Relaxed structures: CuNi3Zn4

Biaxial strain was applied to CuNi3Zn4 in the (001) plane. Positive strain is tensile. The atoms and the rest of the lattice relaxed, so that the only stress is the imposed one.

CuNi3Zn4 (I4/mmm), relaxed in r2SCAN (VASP):
{"group": "I4/mmm", "cell": {"a": 5.308, "c": 6.713}, "sites": [["Cu", "2b", 0, 0, 0.5], ["Ni", "2a", 0, 0, 0], ["Ni", "4c", 0, 0.5, 0], ["Zn", "8f", 0.25, 0.25, 0.25]]}

CuNi3Zn4 (I4/mmm), -0.8% biaxial strain in the (001) plane, relaxed in r2SCAN (VASP):
{"group": "I4/mmm", "cell": {"a": 5.266, "c": 6.796}, "sites": [["Cu", "2b", 0, 0, 0.5], ["Ni", "2a", 0, 0, 0], ["Ni", "4c", 0, 0.5, 0], ["Zn", "8f", 0.25, 0.25, 0.25]]}

CuNi3Zn4 (I4/mmm), -0.8% biaxial strain in the (001) plane, relaxed in PBEsol (VASP):
{"group": "I4/mmm", "cell": {"a": 5.225, "c": 6.832}, "sites": [["Cu", "2b", 0, 0, 0.5], ["Ni", "2a", 0, 0, 0], ["Ni", "4c", 0, 0.5, 0], ["Zn", "8f", 0.25, 0.25, 0.25]]}

CuNi3Zn4 (I4/mmm), +0.8% biaxial strain in the (001) plane, relaxed in r2SCAN (VASP):
{"group": "I4/mmm", "cell": {"a": 5.351, "c": 6.634}, "sites": [["Cu", "2b", 0, 0, 0.5], ["Ni", "2a", 0, 0, 0], ["Ni", "4c", 0, 0.5, 0], ["Zn", "8f", 0.25, 0.25, 0.25]]}

CuNi3Zn4 (I4/mmm), +0.8% biaxial strain in the (001) plane, relaxed in PBEsol (VASP):
{"group": "I4/mmm", "cell": {"a": 5.309, "c": 6.667}, "sites": [["Cu", "2b", 0, 0, 0.5], ["Ni", "2a", 0, 0, 0], ["Ni", "4c", 0, 0.5, 0], ["Zn", "8f", 0.25, 0.25, 0.25]]}

CuNi3Zn4 (I4/mmm), +1.6% biaxial strain in the (001) plane, relaxed in r2SCAN (VASP):
{"group": "I4/mmm", "cell": {"a": 5.393, "c": 6.539}, "sites": [["Cu", "2b", 0, 0, 0.5], ["Ni", "2a", 0, 0, 0], ["Ni", "4c", 0, 0.5, 0], ["Zn", "8f", 0.25, 0.25, 0.25]]}

CuNi3Zn4 (I4/mmm), +1.6% biaxial strain in the (001) plane, relaxed in PBEsol (VASP):
{"group": "I4/mmm", "cell": {"a": 5.351, "c": 6.583}, "sites": [["Cu", "2b", 0, 0, 0.5], ["Ni", "2a", 0, 0, 0], ["Ni", "4c", 0, 0.5, 0], ["Zn", "8f", 0.25, 0.25, 0.25]]}

CuNi3Zn4 (I4/mmm), +1.6% biaxial strain in the (001) plane, other dimensions held, relaxed in r2SCAN (VASP):
{"group": "I4/mmm", "cell": {"a": 5.393, "c": 6.713}, "sites": [["Cu", "2b", 0, 0, 0.5], ["Ni", "2a", 0, 0, 0], ["Ni", "4c", 0, 0.5, 0], ["Zn", "8f", 0.25, 0.25, 0.25]]}

CuNi3Zn4 (I4/mmm), +1.6% biaxial strain in the (001) plane, other dimensions held, relaxed in PBEsol (VASP):
{"group": "I4/mmm", "cell": {"a": 5.351, "c": 6.752}, "sites": [["Cu", "2b", 0, 0, 0.5], ["Ni", "2a", 0, 0, 0], ["Ni", "4c", 0, 0.5, 0], ["Zn", "8f", 0.25, 0.25, 0.25]]}
